Orthorhombic La2Ru6InSi3 from first principles

The starting structure is that of LaRu3Si2 (P6/mmm), with 1/4 of the Si replaced by In in one ordered arrangement.

GPAW relaxed the cell in PBEsol, with GPAW's PBE PAW data sets, plane waves to 550 eV, Gaussian smearing of 0.1 eV. That geometry also served for SCAN (VASP). A copy was also relaxed with the machine-learned potential MACE-MPA-0.

Computing times, on virtual CPUs of a shared server
Method | k-points | One run
PBEsol (GPAW) | 8×6×3 | 3.2 min on 8 CPUs
SCAN (VASP) | 8×6×3 | not given
MACE-MPA-0 | n/a | under 1 s on 1 CPU
One run is the wall time to compute the 12-atom cell from scratch, at fixed geometry with those k-points, plus any analysis of its bands, orbitals and charges, which differs between methods.

The density of states is a broadened average over interpolated bands, and can be 20% or more from the value at the Fermi level itself. The k-mesh alone can make changes of about 3% in the density of states, so its trend here is hardly resolved.

The crystal is orthorhombic, Pmm2 (No. 25), with a = 3.722 Å, b = 5.578 Å, c = 10.025 Å. Its sites are Si 1b (0, 1/2, 0.8220), 1a (0, 0, 0.6594), 1a (0, 0, 0.3284); Ru 2h (1/2, 0.261, 0.2809), 1d (1/2, 1/2, 0.9748), 2h (1/2, 0.239, 0.7515), 1c (1/2, 0, 0.5005); In 1b (0, 1/2, 0.1554); La 1a (0, 0, 0.9851), 1b (0, 1/2, 0.5096).

Property | PBEsol | MACE-MPA-0 | SCAN
Formation energy (eV/atom) | −0.428 | −0.447 | n/a
Volume per atom (Å³) | 17.35 | 18.28 | n/a
Bulk modulus (GPa) | n/a | 132 | n/a
Density of states within 0.4 eV of E_F (states/eV per atom) | 0.82 | n/a | 0.74

It has no band gap in PBEsol, and the states at the Fermi level are mainly Ru d.

At 0 K, MACE-MPA-0 finds it unstable, with imaginary vibration in a supercell of 48 atoms (down to 72i cm⁻¹).